Relaxed structures: W3ReS4Se4

In W3ReS4Se4, one Se atom in 8 (site 2 of 2) was replaced by P or Te. All runs used one cell of 24 atoms, in which the atoms and the lattice relaxed.

W3ReS4Se4 (Pmm2), spin-polarized, relaxed in r2SCAN+D3(BJ):
{"group": "Pmm2", "cell": {"a": 3.252, "b": 12.652, "c": 5.612}, "sites": [["Re", "1a", 0, 0, 0.1534], ["S", "2g", 0, 0.1227, 0.8326], ["S", "2h", 0.5, 0.1159, 0.3323], ["Se", "2g", 0, 0.3669, 0.1673], ["Se", "2h", 0.5, 0.367, 0.667], ["W", "1b", 0, 0.5, 0.8338], ["W", "1c", 0.5, 0, 0.6809], ["W", "1d", 0.5, 0.5, 0.3334]]}

W3ReS4Se4 (Pmm2), spin-polarized, relaxed in rVV10:
{"group": "Pmm2", "cell": {"a": 3.307, "b": 12.727, "c": 5.7}, "sites": [["Re", "1a", 0, 0, 0.1537], ["S", "2g", 0, 0.1236, 0.8328], ["S", "2h", 0.5, 0.1167, 0.3322], ["Se", "2g", 0, 0.3651, 0.1673], ["Se", "2h", 0.5, 0.3652, 0.667], ["W", "1b", 0, 0.5, 0.8338], ["W", "1c", 0.5, 0, 0.6805], ["W", "1d", 0.5, 0.5, 0.3333]]}

P substituting for Se (site 2 of 2) in W3ReS4Se4 (Pmm2), 1 in 8, spin-polarized, relaxed in r2SCAN+D3(BJ):
24
Lattice="-3.2581 -0.0025 -5.5903 3.2581 -0.0025 -5.5903 0 -12.4038 -0.0057" pbc="T T T"
Re 0 -0.027 -10.285
Se 0 -7.876 -10.247
P 0 -4.608 -10.25
Se -1.633 -4.493 -7.457
Se 1.633 -4.493 -7.457
Se -1.623 -7.839 -7.45
Se 1.623 -7.839 -7.45
W -1.637 -0.031 -7.419
W 1.637 -0.031 -7.419
S 0 -10.906 -6.521
W 0 -6.164 -6.523
S 0 -1.557 -6.514
Se 0 -7.839 -4.662
Se 0 -4.491 -4.652
Re 0 -0.03 -4.677
S -1.63 -10.95 -3.749
S 1.63 -10.95 -3.749
W -1.656 -6.16 -3.746
W 1.656 -6.16 -3.746
S -1.639 -1.518 -3.745
S 1.639 -1.518 -3.745
S 0 -10.892 -0.937
W 0 -6.159 -0.905
S 0 -1.569 -0.919

P substituting for Se (site 2 of 2) in W3ReS4Se4 (Pmm2), 1 in 8, spin-polarized, relaxed in rVV10:
24
Lattice="-3.3148 -0.003 -5.6786 3.3148 -0.003 -5.6786 0 -12.5304 -0.0069" pbc="T T T"
Re 0 -0.021 -10.451
Se 0 -7.984 -10.408
P 0 -4.653 -10.411
Se -1.652 -7.94 -7.567
Se 1.652 -7.94 -7.567
Se -1.661 -4.53 -7.574
Se 1.661 -4.53 -7.574
W -1.664 -0.026 -7.533
W 1.664 -0.026 -7.533
S 0 -11.003 -6.627
W 0 -6.233 -6.625
S 0 -1.575 -6.618
Re 0 -0.024 -4.757
Se 0 -7.94 -4.733
Se 0 -4.526 -4.724
S -1.658 -11.054 -3.811
S 1.658 -11.054 -3.811
W -1.688 -6.228 -3.807
W 1.688 -6.228 -3.807
S -1.667 -1.529 -3.806
S 1.667 -1.529 -3.806
S 0 -10.991 -0.954
W 0 -6.227 -0.915
S 0 -1.586 -0.934

Te substituting for Se (site 2 of 2) in W3ReS4Se4 (Pmm2), 1 in 8, spin-polarized, relaxed in r2SCAN+D3(BJ):
24
Lattice="-3.2662 0.0078 -5.6359 3.2662 0.0078 -5.6359 0 -12.7598 0.0177" pbc="T T T"
Re 0 -12.724 -10.391
Se 0 -8.065 -10.314
Te 0 -4.504 -10.309
Se -1.628 -8.099 -7.496
Se 1.628 -8.099 -7.496
Se -1.633 -4.737 -7.493
Se 1.633 -4.737 -7.493
W -1.631 -12.722 -7.425
W 1.631 -12.722 -7.425
S 0 -11.175 -6.568
W 0 -6.416 -6.557
S 0 -1.516 -6.59
Re 0 -12.725 -4.766
Se 0 -8.104 -4.685
Se 0 -4.739 -4.676
S -1.633 -11.27 -3.752
S 1.633 -11.27 -3.752
S -1.625 -1.425 -3.77
S 1.625 -1.425 -3.77
W -1.617 -6.423 -3.732
W 1.617 -6.423 -3.732
S 0 -1.514 -0.956
S 0 -11.19 -0.926
W 0 -6.427 -0.938

Te substituting for Se (site 2 of 2) in W3ReS4Se4 (Pmm2), 1 in 8, spin-polarized, relaxed in rVV10:
24
Lattice="-3.3228 0.0089 -5.7255 3.3228 0.0089 -5.7255 0 -12.8367 0.0204" pbc="T T T"
Re 0 -12.798 -10.546
Se 0 -8.135 -10.476
Te 0 -4.505 -10.47
Se -1.657 -8.169 -7.613
Se 1.657 -8.169 -7.613
Se -1.661 -4.742 -7.61
Se 1.661 -4.742 -7.61
W -1.657 -12.797 -7.546
W 1.657 -12.797 -7.546
S 0 -11.231 -6.67
W 0 -6.453 -6.659
S 0 -1.534 -6.695
Re 0 -12.801 -4.84
Se 0 -8.176 -4.758
Se 0 -4.743 -4.748
S -1.659 -11.325 -3.812
S 1.659 -11.325 -3.812
W -1.645 -6.462 -3.79
W 1.645 -6.462 -3.79
S -1.651 -1.444 -3.833
S 1.651 -1.444 -3.833
W 0 -6.466 -0.95
S 0 -1.53 -0.971
S 0 -11.25 -0.936
